Relaxed structures: VRh3

In VRh3, one V atom in 8 was replaced by Si, Y or La. All runs used one cell of 32 atoms, in which the atoms and the lattice relaxed.

Si substituting for V in VRh3 (Pm-3m), 1 in 8, relaxed in r2SCAN:
{"group": "Pm-3m", "cell": {"a": 7.543}, "sites": [["Rh", "12i", 0, 0.2509, 0.2509], ["Rh", "12j", 0.2501, 0.2501, 0.5], ["Si", "1a", 0, 0, 0], ["V", "1b", 0.5, 0.5, 0.5], ["V", "3c", 0, 0.5, 0.5], ["V", "3d", 0, 0, 0.5]]}

Si substituting for V in VRh3 (Pm-3m), 1 in 8, relaxed in PBEsol:
{"group": "Pm-3m", "cell": {"a": 7.507}, "sites": [["Rh", "12i", 0, 0.2511, 0.2511], ["Rh", "12j", 0.2501, 0.2501, 0.5], ["Si", "1a", 0, 0, 0], ["V", "1b", 0.5, 0.5, 0.5], ["V", "3c", 0, 0.5, 0.5], ["V", "3d", 0, 0, 0.5]]}

Si substituting for V in VRh3 (Pm-3m), 1 in 8, relaxed in HSE06:
{"group": "Pm-3m", "cell": {"a": 7.5}, "sites": [["Rh", "12i", 0, 0.2511, 0.2511], ["Rh", "12j", 0.2502, 0.2502, 0.5], ["Si", "1a", 0, 0, 0], ["V", "1b", 0.5, 0.5, 0.5], ["V", "3c", 0, 0.5, 0.5], ["V", "3d", 0, 0, 0.5]]}

Y substituting for V in VRh3 (Pm-3m), 1 in 8, relaxed in r2SCAN:
{"group": "Pm-3m", "cell": {"a": 7.608}, "sites": [["Rh", "12i", 0, 0.26, 0.26], ["Rh", "12j", 0.2521, 0.2521, 0.5], ["V", "1b", 0.5, 0.5, 0.5], ["V", "3c", 0, 0.5, 0.5], ["V", "3d", 0, 0, 0.5], ["Y", "1a", 0, 0, 0]]}

Y substituting for V in VRh3 (Pm-3m), 1 in 8, relaxed in PBEsol:
{"group": "Pm-3m", "cell": {"a": 7.568}, "sites": [["Rh", "12i", 0, 0.2595, 0.2595], ["Rh", "12j", 0.252, 0.252, 0.5], ["V", "1b", 0.5, 0.5, 0.5], ["V", "3c", 0, 0.5, 0.5], ["V", "3d", 0, 0, 0.5], ["Y", "1a", 0, 0, 0]]}

Y substituting for V in VRh3 (Pm-3m), 1 in 8, relaxed in HSE06:
{"group": "Pm-3m", "cell": {"a": 7.565}, "sites": [["Rh", "12i", 0, 0.2599, 0.2599], ["Rh", "12j", 0.252, 0.252, 0.5], ["V", "1b", 0.5, 0.5, 0.5], ["V", "3c", 0, 0.5, 0.5], ["V", "3d", 0, 0, 0.5], ["Y", "1a", 0, 0, 0]]}

La substituting for V in VRh3 (Pm-3m), 1 in 8, relaxed in r2SCAN:
{"group": "Pm-3m", "cell": {"a": 7.633}, "sites": [["La", "1a", 0, 0, 0], ["Rh", "12i", 0, 0.2628, 0.2628], ["Rh", "12j", 0.253, 0.253, 0.5], ["V", "1b", 0.5, 0.5, 0.5], ["V", "3c", 0, 0.5, 0.5], ["V", "3d", 0, 0, 0.5]]}

La substituting for V in VRh3 (Pm-3m), 1 in 8, relaxed in PBEsol:
{"group": "Pm-3m", "cell": {"a": 7.59}, "sites": [["La", "1a", 0, 0, 0], ["Rh", "12i", 0, 0.2619, 0.2619], ["Rh", "12j", 0.2529, 0.2529, 0.5], ["V", "1b", 0.5, 0.5, 0.5], ["V", "3c", 0, 0.5, 0.5], ["V", "3d", 0, 0, 0.5]]}

La substituting for V in VRh3 (Pm-3m), 1 in 8, relaxed in HSE06:
{"group": "Pm-3m", "cell": {"a": 7.589}, "sites": [["La", "1a", 0, 0, 0], ["Rh", "12i", 0, 0.2627, 0.2627], ["Rh", "12j", 0.2529, 0.2529, 0.5], ["V", "1b", 0.5, 0.5, 0.5], ["V", "3c", 0, 0.5, 0.5], ["V", "3d", 0, 0, 0.5]]}
